Cubic CaNb2O6 from first principles

CaNb2O6 was built from CaTa2O6 (Fm-3m) by replacing Ta by Nb.

How was it computed?
PBE: plane-wave DFT (GPAW), gave the structure
SevenNet-0: machine-learned potential, relaxed for itself
r2SCAN: meta-GGA DFT (VASP), relaxed for itself
LDA: all-electron DFT (FLEUR), at the PBE geometry

Computing times, on virtual CPUs of a shared server
Method | k-points | One run
PBE (GPAW) | 5×5×5 | 7.2 min on 2 CPUs
LDA (FLEUR) | 5×5×5 | not given
r2SCAN (VASP) | 5×5×5 | not given
HSE06 (VASP) | 3×3×3 | not given
SevenNet-0 | n/a | under 1 s on 1 CPU
One run is the wall time to compute the 9-atom cell from scratch, at fixed geometry with those k-points, plus any analysis of its bands, orbitals and charges, which differs between methods.

A machine-learned potential finds that this structure, once disturbed, distorts and gains at least 60 meV per atom.

Where are the atoms?
{"space_group": "Fm-3m (No. 225)", "abc_angstrom": [7.903, 7.903, 7.903], "angles": [90, 90, 90], "sites": [["O", "24d", 0, 0.25, 0.25], ["Ca", "4b", 0, 0, 0.5], ["Nb", "8c", 0.25, 0.25, 0.25]]}

What does the calculation predict?
Band gap (eV): r2SCAN gives 1.87, LDA gives 1.45
Formation energy (eV/atom): PBE gives −2.773
Volume per atom (Å³): PBE gives 13.71, SevenNet-0 gives 14.14, r2SCAN gives 13.92
Bulk modulus (GPa): PBE gives 189, SevenNet-0 gives 187, r2SCAN gives 204
Harmonic-mean electron mass (m_e): LDA gives 0.368
Shear modulus (GPa): PBE gives 100, SevenNet-0 gives 92, r2SCAN gives 103
Debye temperature from elasticity (K): PBE gives 665, SevenNet-0 gives 641, r2SCAN gives 677

What has been measured?
A sample of this composition has been made, with a cell that fits Pbcn (Feng et al., 2021).

What is known of its stability?
At 0 K, SevenNet-0 finds it unstable, with imaginary vibration at the zone centre (down to 180i cm⁻¹).